Relaxed structures from a DFT study of W on B's site in BN (P63/mmc)

They can include metastable forms and reference structures, such as a clean host or a free molecule. Learned potentials proposed many of the starting structures, and made any amorphous part.

A periodic cell (B47N48W, charge -2, atomic moments summing to 0.8 μB), relaxed in HSE06:
96
Lattice="3.7508 -6.4965 6.5286 -7.5016 0 6.5286 -5.001 -8.662 0" pbc="T T T"
B -3.755 -5.016 1.619
B -1.282 -0.737 1.615
B -3.727 -9.386 1.729
N -3.68 -7.983 1.729
B -2.489 -7.239 1.729
N -2.496 -5.772 1.66
B -1.255 -5.056 1.684
N -1.25 -3.611 1.71
B 0.001 -2.883 1.682
N 0 -1.452 1.656
N -3.749 -3.583 1.801
B -2.504 -2.885 1.786
N -2.522 -1.459 1.794
B -3.765 -12.263 4.839
N -2.528 -11.534 4.838
N 1.223 -5.037 4.838
N -5.02 -11.538 4.861
B -7.51 -10.099 4.906
B -5.009 -10.099 4.878
B -2.509 -10.113 4.878
N -8.756 -9.381 4.903
N -6.258 -9.378 4.899
N -3.76 -9.378 4.888
N -1.252 -9.384 4.917
B -8.751 -7.929 4.862
B -6.249 -7.936 4.882
B -3.752 -7.939 4.887
B -1.245 -7.944 4.921
N -7.493 -7.215 4.873
N -5 -7.217 4.904
N -2.501 -7.218 4.918
N -0.001 -7.218 4.92
B -7.495 -5.774 4.862
B -4.998 -5.779 4.896
B -2.501 -5.776 4.91
B 0.003 -5.765 4.886
N -6.245 -5.057 4.889
N -3.751 -5.054 4.915
N -1.26 -5.048 4.9
B -6.25 -3.615 4.885
B -3.753 -3.612 4.916
B -1.258 -3.605 4.893
N -5 -2.896 4.911
N -2.508 -2.883 4.92
B -5.01 -1.449 4.887
W -1.141 -13.78 6.73
N -2.62 -14.529 7.863
N -1.231 -12.117 7.861
B -3.77 -13.741 8.038
N -3.748 -12.273 8.038
B -2.489 -11.518 8.04
B -4.989 -11.557 8.13
N -6.25 -12.272 8.165
B -7.496 -11.554 8.188
N -7.492 -10.111 8.195
N -4.999 -10.107 8.169
N -2.515 -10.078 8.238
B -8.743 -9.39 8.249
B -6.246 -9.388 8.187
B -3.756 -9.372 8.21
N -6.242 -7.943 8.19
N -3.758 -7.931 8.208
B -7.489 -7.22 8.221
B -5.001 -7.212 8.194
B -2.507 -7.213 8.226
N -7.498 -5.777 8.204
N -5.005 -5.773 8.175
N -2.511 -5.774 8.19
N -0.03 -5.777 8.228
B -6.253 -5.052 8.201
B -3.755 -5.055 8.193
B -1.262 -5.055 8.205
N -6.248 -3.613 8.202
N -3.744 -3.617 8.179
B -4.991 -2.899 8.223
N -9.981 -10.131 8.268
B -1.256 -9.373 8.279
N -8.72 -7.946 8.271
N -1.263 -7.932 8.267
B -0.011 -7.218 8.273
N -8.745 -13.721 11.099
N -6.224 -13.699 11.345
B -7.501 -14.436 11.422
B -6.243 -12.261 11.358
N -7.484 -11.54 11.385
N -4.987 -11.546 11.373
B -7.498 -10.116 11.419
B -5 -10.107 11.395
N -6.248 -9.386 11.415
N -3.747 -9.397 11.394
B -3.755 -7.953 11.379
B -6.241 -7.94 11.425
N -5.001 -7.239 11.395
N -2.501 -7.25 11.364
B -8.765 -12.296 11.5
B -4.987 -5.752 11.5

A periodic cell (B47N48W, charge -2, atomic moments summing to 0.9 μB), relaxed in DD-RSH-CAM:
96
Lattice="3.7508 -6.4965 6.5286 -7.5016 0 6.5286 -5.001 -8.662 0" pbc="T T T"
B -3.758 -5.016 1.616
B -1.284 -0.736 1.614
B -3.722 -9.384 1.73
N -3.673 -7.986 1.735
B -2.487 -7.242 1.729
N -2.497 -5.773 1.658
B -1.257 -5.057 1.676
N -1.249 -3.611 1.695
B 0.001 -2.881 1.676
N 0.001 -1.449 1.656
N -3.747 -3.581 1.776
B -2.503 -2.884 1.764
N -2.522 -1.46 1.772
B -3.765 -12.263 4.841
N -2.526 -11.537 4.845
N 1.227 -5.038 4.843
N -5.019 -11.539 4.855
B -7.51 -10.1 4.899
B -5.009 -10.099 4.871
B -2.509 -10.115 4.874
N -8.756 -9.382 4.901
N -6.258 -9.378 4.894
N -3.759 -9.378 4.879
N -1.253 -9.384 4.908
B -8.751 -7.93 4.87
B -6.249 -7.935 4.883
B -3.752 -7.939 4.876
B -1.245 -7.943 4.907
N -7.494 -7.215 4.88
N -5 -7.216 4.902
N -2.5 -7.218 4.903
N -0.001 -7.216 4.909
B -7.496 -5.775 4.868
B -5 -5.778 4.891
B -2.501 -5.776 4.896
B 0.005 -5.763 4.878
N -6.247 -5.056 4.889
N -3.752 -5.055 4.905
N -1.259 -5.048 4.885
B -6.251 -3.615 4.883
B -3.754 -3.612 4.905
B -1.259 -3.605 4.881
N -5 -2.896 4.904
N -2.509 -2.884 4.909
B -5.01 -1.449 4.887
W -1.142 -13.775 6.746
N -2.624 -14.526 7.883
N -1.235 -12.121 7.883
B -3.773 -13.74 8.051
N -3.749 -12.271 8.056
B -4.989 -11.558 8.143
B -2.488 -11.517 8.053
N -6.251 -12.273 8.176
B -7.497 -11.555 8.197
N -7.491 -10.112 8.202
N -5 -10.107 8.178
N -2.517 -10.075 8.229
B -8.741 -9.391 8.247
B -6.245 -9.387 8.195
B -3.757 -9.37 8.21
N -6.241 -7.942 8.197
N -3.758 -7.929 8.211
B -7.488 -7.221 8.22
B -5.001 -7.211 8.2
B -2.508 -7.212 8.223
N -7.498 -5.777 8.202
N -5.006 -5.772 8.184
N -2.512 -5.774 8.195
N -0.033 -5.778 8.223
B -6.254 -5.051 8.203
B -3.755 -5.056 8.2
B -1.263 -5.055 8.208
N -6.248 -3.612 8.202
N -3.744 -3.619 8.188
B -4.99 -2.899 8.224
N -9.979 -10.132 8.262
B -1.256 -9.374 8.261
N -8.718 -7.946 8.264
N -1.264 -7.933 8.253
B -0.012 -7.219 8.257
N -8.743 -13.721 11.114
B -7.503 -14.435 11.423
N -6.226 -13.7 11.364
B -6.243 -12.261 11.374
N -7.482 -11.538 11.4
N -4.988 -11.545 11.382
B -7.498 -10.115 11.42
B -5 -10.107 11.398
N -6.248 -9.386 11.415
N -3.749 -9.397 11.395
B -3.755 -7.953 11.387
B -6.241 -7.939 11.424
N -5.001 -7.24 11.407
N -2.502 -7.248 11.374
B -8.763 -12.297 11.511
B -4.984 -5.752 11.513
